Relaxed structures: InAl4Sb5

In InAl4Sb5, every Sb atom was replaced by P or As. Each began in the structure of InAl4Sb5, and the atoms and the lattice relaxed within its symmetry.

InAl4Sb5 (I-4), relaxed in HSE06 (our DFT code):
{"group": "I-4", "cell": {"a": 9.863, "c": 6.242}, "sites": [["Al", "8g", 0.0997, 0.1971, 0.2504], ["In", "2d", 0, 0.5, 0.75], ["Sb", "2a", 0, 0, 0], ["Sb", "8g", 0.1046, 0.7075, 0.4869]]}

InAl4Sb5 (I-4), relaxed in PBEsol+D3 (GPAW):
{"group": "I-4", "cell": {"a": 9.781, "c": 6.19}, "sites": [["Al", "8g", 0.0999, 0.197, 0.2504], ["In", "2d", 0, 0.5, 0.75], ["Sb", "2a", 0, 0, 0], ["Sb", "8g", 0.1044, 0.707, 0.4873]]}

InAl4Sb5 (I-4), relaxed in LAK (VASP):
{"group": "I-4", "cell": {"a": 10.034, "c": 6.349}, "sites": [["Al", "8g", 0.0996, 0.1971, 0.2506], ["In", "2d", 0, 0.5, 0.75], ["Sb", "2a", 0, 0, 0], ["Sb", "8g", 0.105, 0.7081, 0.486]]}

InAl4Sb5 (I-4), relaxed in HISS+SOC (our DFT code):
{"group": "I-4", "cell": {"a": 9.82, "c": 6.215}, "sites": [["Al", "8g", 0.0997, 0.1973, 0.2504], ["In", "2d", 0, 0.5, 0.75], ["Sb", "2a", 0, 0, 0], ["Sb", "8g", 0.1044, 0.7071, 0.4876]]}

InAl4P5 (I-4), relaxed in PBEsol+D3 (GPAW):
{"group": "I-4", "cell": {"a": 8.727, "c": 5.526}, "sites": [["Al", "8g", 0.0995, 0.1965, 0.2507], ["In", "2d", 0, 0.5, 0.75], ["P", "2a", 0, 0, 0], ["P", "8g", 0.106, 0.7092, 0.4838]]}

InAl4P5 (I-4), relaxed in LAK (VASP):
{"group": "I-4", "cell": {"a": 8.828, "c": 5.592}, "sites": [["Al", "8g", 0.0992, 0.1965, 0.251], ["In", "2d", 0, 0.5, 0.75], ["P", "2a", 0, 0, 0], ["P", "8g", 0.1068, 0.7106, 0.4822]]}

InAl4P5 (I-4), relaxed in HISS+SOC (our DFT code):
{"group": "I-4", "cell": {"a": 8.745, "c": 5.536}, "sites": [["Al", "8g", 0.0994, 0.1968, 0.2507], ["In", "2d", 0, 0.5, 0.75], ["P", "2a", 0, 0, 0], ["P", "8g", 0.1059, 0.7093, 0.4843]]}
